Relaxed structures: PtSTe

One point defect at a time was put into PtSTe: Pt-on-S antisite; Pt vacancy; O interstitial. The perfect cell has 36 atoms. Its lattice was held, and the atoms relaxed.

PtSTe (C2/m), relaxed in r2SCAN+D3(BJ):
{"group": "C2/m", "cell": {"a": 11.991, "b": 3.814, "c": 6.566, "beta": 121.04}, "sites": [["Pt", "4i", 0.2495, 0, 0.2638], ["S", "4i", 0.1321, 0.5, 0.3043], ["Te", "4i", 0.1161, 0, 0.7918]]}

PtSTe (C2/m), relaxed in rVV10:
{"group": "C2/m", "cell": {"a": 12.152, "b": 3.893, "c": 6.702, "beta": 120.88}, "sites": [["Pt", "4i", 0.2491, 0, 0.2634], ["S", "4i", 0.1314, 0.5, 0.3058], ["Te", "4i", 0.1151, 0, 0.7924]]}

A neutral Pt-on-S antisite in PtSTe (C2/m), 36-atom cell, relaxed in r2SCAN+D3(BJ):
36
Lattice="-2.6804 5.7206 -5.5927 -2.6804 -5.7206 -5.5927 -11.9897 0 0.1513" pbc="T T T"
Te -7.433 0 -9.996
Pt -15.245 -0.001 -9.578
S -10.8 -0.001 -9.413
S -9.271 -1.907 -7.241
S -9.285 1.896 -7.229
S -15.239 -3.797 -7.143
Pt -4.816 -1.907 -7.051
S -15.239 -0.017 -7.143
Pt -10.824 -3.823 -7.002
Pt -10.824 0.009 -7.002
Pt -4.745 1.886 -7.046
Pt -10.819 3.814 -6.984
Pt -14.852 3.814 -6.941
Te -6.623 -3.803 -6.723
Te -12.607 -1.907 -6.668
Te -6.623 -0.011 -6.723
Te -6.483 3.814 -6.736
Te -12.717 2.013 -6.631
Te -4.785 -1.907 -4.397
Te -4.753 1.907 -4.403
Te -10.773 -3.818 -4.345
Te -10.773 0.005 -4.345
Te -10.778 3.814 -4.332
Pt -6.577 -3.816 -4.068
Pt -6.577 0.002 -4.068
Pt -6.554 3.814 -4.074
Pt -12.539 -1.907 -3.993
Pt -12.565 1.908 -3.985
S -2.124 3.814 -3.925
S -2.06 -3.778 -3.833
S -8.117 -1.907 -3.818
S -2.06 -0.036 -3.833
S -8.12 1.908 -3.82
S -6.605 0.011 -1.636
Pt -2.064 0.021 -1.453
Te -10.037 -0.106 -1.038

A neutral Pt-on-S antisite in PtSTe (C2/m), 36-atom cell, relaxed in rVV10:
36
Lattice="-2.7127 5.8396 -5.7157 -2.7127 -5.8396 -5.7157 -12.1508 0 0.1627" pbc="T T T"
Te -7.514 0.003 -10.225
Pt -15.444 0 -9.781
S -10.948 -0.002 -9.606
S -9.354 -1.947 -7.412
S -9.388 1.932 -7.391
S -15.436 -3.878 -7.299
S -15.436 -0.015 -7.299
Pt -4.881 -1.947 -7.201
Pt -4.813 1.922 -7.205
Pt -10.952 -3.902 -7.147
Pt -10.952 0.009 -7.147
Pt -15.049 3.893 -7.093
Pt -10.949 3.893 -7.125
Te -6.733 -3.877 -6.863
Te -6.733 -0.016 -6.863
Te -6.59 3.893 -6.883
Te -12.773 -1.947 -6.807
Te -12.893 2.055 -6.762
Te -4.834 -1.947 -4.493
Te -4.802 1.943 -4.509
Te -10.898 -3.898 -4.44
Te -10.898 0.005 -4.44
Te -10.904 3.893 -4.419
Pt -6.666 -3.895 -4.155
Pt -6.666 0.002 -4.155
Pt -6.638 3.893 -4.166
Pt -12.706 -1.947 -4.078
Pt -12.732 1.947 -4.065
S -2.161 3.893 -3.995
S -2.099 -3.856 -3.915
S -8.236 -1.947 -3.882
S -2.099 -0.037 -3.915
S -8.235 1.949 -3.89
S -6.675 0.014 -1.675
Pt -2.1 0.024 -1.489
Te -10.18 -0.109 -1.046

A neutral Pt vacancy in PtSTe (C2/m), 36-atom cell, relaxed in r2SCAN+D3(BJ):
35
Lattice="-2.6804 5.7206 -5.5927 -2.6804 -5.7206 -5.5927 -11.9897 0 0.1513" pbc="T T T"
Te -7.249 0.077 -9.952
Pt -15.338 0.048 -9.596
S -5.128 1.665 -9.508
S -10.739 0.065 -9.341
S -9.316 -1.994 -7.311
S -15.266 0.032 -7.176
S -9.201 1.902 -7.175
Pt -10.899 -3.888 -7.06
S -15.165 -3.776 -7.145
Pt -4.877 1.89 -7.062
S -15.24 3.727 -7.096
Pt -4.76 -1.891 -7.043
Pt -10.747 -0.005 -6.906
Pt -10.763 3.805 -6.947
Te -6.509 -3.83 -6.691
Te -6.631 -0.045 -6.712
Te -6.552 3.888 -6.692
Te -12.565 1.914 -6.62
Te -12.579 -1.921 -6.474
Te -11.086 -3.529 -4.435
Te -4.702 -1.823 -4.384
Te -4.895 1.952 -4.406
Te -10.622 0.103 -4.262
Te -10.735 3.953 -4.25
Pt -6.626 -0.056 -4.068
Pt -6.603 3.905 -4.075
Pt -6.448 -3.797 -4.019
Pt -12.481 1.971 -3.957
S -8.475 1.563 -3.902
S -2.071 3.792 -3.868
S -8.053 -1.999 -3.778
S -2.008 0.089 -3.85
S -6.609 0.007 -1.636
Pt -1.985 0.02 -1.452
Te -9.974 -0.081 -1.044

A neutral Pt vacancy in PtSTe (C2/m), 36-atom cell, relaxed in rVV10:
35
Lattice="-2.7127 5.8396 -5.7157 -2.7127 -5.8396 -5.7157 -12.1508 0 0.1627" pbc="T T T"
Te -7.349 0.084 -10.182
Pt -15.513 0.037 -9.788
S -5.152 1.712 -9.698
S -10.903 0.051 -9.548
S -9.42 -2.023 -7.472
S -9.316 1.943 -7.352
S -15.367 -3.856 -7.307
S -15.44 0.021 -7.322
S -15.432 3.822 -7.25
Pt -11.021 -3.956 -7.182
Pt -4.822 -1.931 -7.195
Pt -4.914 1.934 -7.213
Pt -10.899 0.002 -7.071
Pt -10.907 3.886 -7.097
Te -6.628 -3.901 -6.842
Te -6.719 -0.033 -6.849
Te -12.758 1.963 -6.766
Te -6.655 3.957 -6.83
Te -12.763 -1.951 -6.629
Te -11.166 -3.64 -4.494
Te -4.749 -1.873 -4.482
Te -4.919 1.988 -4.496
Te -10.775 0.09 -4.371
Te -10.863 4.005 -4.341
Pt -6.685 3.975 -4.158
Pt -6.56 -3.874 -4.117
Pt -6.7 -0.052 -4.15
S -8.559 1.62 -3.96
Pt -12.674 1.999 -4.046
S -8.18 -2.028 -3.862
S -2.085 0.095 -3.928
S -2.116 3.87 -3.945
S -6.677 0.003 -1.671
Pt -2.034 0.022 -1.49
Te -10.107 -0.07 -1.045

A neutral O interstitial in PtSTe (C2/m), 36-atom cell, relaxed in r2SCAN+D3(BJ):
37
Lattice="-2.6804 5.7206 -5.5927 -2.6804 -5.7206 -5.5927 -11.9897 0 0.1513" pbc="T T T"
Te -7.458 0 -9.915
Pt -15.231 0 -9.592
S -10.83 0 -9.372
S -9.23 -1.916 -7.223
S -15.256 0 -7.202
S -9.23 1.916 -7.223
S -15.19 -3.791 -7.075
Pt -4.794 -1.914 -7.05
Pt -4.794 1.914 -7.05
S -15.19 3.791 -7.075
Pt -10.775 -3.819 -6.965
Pt -10.775 3.819 -6.965
Pt -10.758 0 -6.944
Te -6.573 -3.839 -6.708
Te -6.586 0 -6.719
Te -6.573 3.839 -6.708
Te -12.547 -1.898 -6.581
Te -12.547 1.898 -6.581
O -3.072 0 -4.61
Te -4.817 -1.941 -4.396
Te -4.817 1.941 -4.396
Te -10.701 -3.859 -4.308
Te -10.634 0 -4.294
Te -10.701 3.859 -4.308
Pt -6.595 -3.823 -4.056
Pt -6.58 0 -4.066
Pt -6.595 3.823 -4.056
S -2.059 -3.782 -3.89
Pt -12.439 -1.926 -3.928
Pt -12.439 1.926 -3.928
S -2.059 3.782 -3.89
S -8.112 -1.923 -3.805
S -8.112 1.923 -3.805
S -1.829 0 -3.742
S -6.572 0 -1.637
Pt -2.055 0 -1.377
Te -9.901 0 -1.056

A neutral O interstitial in PtSTe (C2/m), 36-atom cell, relaxed in rVV10:
37
Lattice="-2.7127 5.8396 -5.7157 -2.7127 -5.8396 -5.7157 -12.1508 0 0.1627" pbc="T T T"
Te -7.538 0 -10.135
Pt -15.429 0 -9.792
S -10.98 0 -9.564
S -9.336 -1.955 -7.387
S -15.44 0 -7.351
S -9.336 1.955 -7.387
S -15.377 -3.869 -7.233
Pt -4.852 -1.954 -7.203
Pt -4.852 1.954 -7.203
S -15.377 3.869 -7.233
Pt -10.91 -3.899 -7.111
Pt -10.897 0 -7.09
Pt -10.91 3.899 -7.111
Te -6.672 -3.918 -6.851
Te -6.684 0 -6.862
Te -6.672 3.918 -6.851
Te -12.725 -1.941 -6.72
Te -12.725 1.941 -6.72
O -3.134 0 -4.698
Te -4.863 -1.98 -4.496
Te -4.863 1.98 -4.496
Te -10.826 -3.939 -4.4
Te -10.765 0 -4.388
Te -10.826 3.939 -4.4
Pt -6.667 0 -4.155
Pt -6.68 -3.903 -4.144
Pt -6.68 3.903 -4.144
S -2.099 -3.863 -3.967
Pt -12.608 -1.972 -4.013
Pt -12.608 1.972 -4.013
S -2.099 3.863 -3.967
S -8.227 -1.964 -3.876
S -8.227 1.964 -3.876
S -1.86 0 -3.821
S -6.645 0 -1.679
Pt -2.082 0 -1.403
Te -10.044 0 -1.063
